Relaxed structures: UPt2Si2

In UPt2Si2, every Pt atom was replaced by Cu or Pd. Each began in the structure of UPt2Si2, and the atoms and the lattice relaxed within its symmetry.

UPt2Si2 (I4/mmm), spin-polarized, relaxed in PBEsol (our DFT code):
{"group": "I4/mmm", "cell": {"a": 3.987, "c": 10.349}, "sites": [["Pt", "4d", 0, 0.5, 0.25], ["Si", "4e", 0, 0, 0.3898], ["U", "2a", 0, 0, 0]]}

UPt2Si2 (I4/mmm), spin-polarized, relaxed in LDA (VASP):
{"group": "I4/mmm", "cell": {"a": 3.974, "c": 10.285}, "sites": [["Pt", "4d", 0, 0.5, 0.25], ["Si", "4e", 0, 0, 0.39], ["U", "2a", 0, 0, 0]]}

UPt2Si2 (I4/mmm), spin-polarized, relaxed in mBEEF (VASP):
{"group": "I4/mmm", "cell": {"a": 3.954, "c": 10.341}, "sites": [["Pt", "4d", 0, 0.5, 0.25], ["Si", "4e", 0, 0, 0.39], ["U", "2a", 0, 0, 0]]}

UPd2Si2 (I4/mmm), spin-polarized, relaxed in LDA (VASP):
{"group": "I4/mmm", "cell": {"a": 3.982, "c": 10.156}, "sites": [["Pd", "4d", 0, 0.5, 0.25], ["Si", "4e", 0, 0, 0.3881], ["U", "2a", 0, 0, 0]]}

UPd2Si2 (I4/mmm), spin-polarized, relaxed in mBEEF (VASP):
{"group": "I4/mmm", "cell": {"a": 3.991, "c": 10.25}, "sites": [["Pd", "4d", 0, 0.5, 0.25], ["Si", "4e", 0, 0, 0.3885], ["U", "2a", 0, 0, 0]]}

UPd2Si2 (I4/mmm), spin-polarized, relaxed in r2SCAN (our DFT code):
{"group": "I4/mmm", "cell": {"a": 4.077, "c": 10.271}, "sites": [["Pd", "4d", 0, 0.5, 0.25], ["Si", "4e", 0, 0, 0.3868], ["U", "2a", 0, 0, 0]]}

UPd2Si2 (I4/mmm), spin-polarized, relaxed in HSE06 (our DFT code):
{"group": "I4/mmm", "cell": {"a": 4.101, "c": 10.264}, "sites": [["Pd", "4d", 0, 0.5, 0.25], ["Si", "4e", 0, 0, 0.3851], ["U", "2a", 0, 0, 0]]}
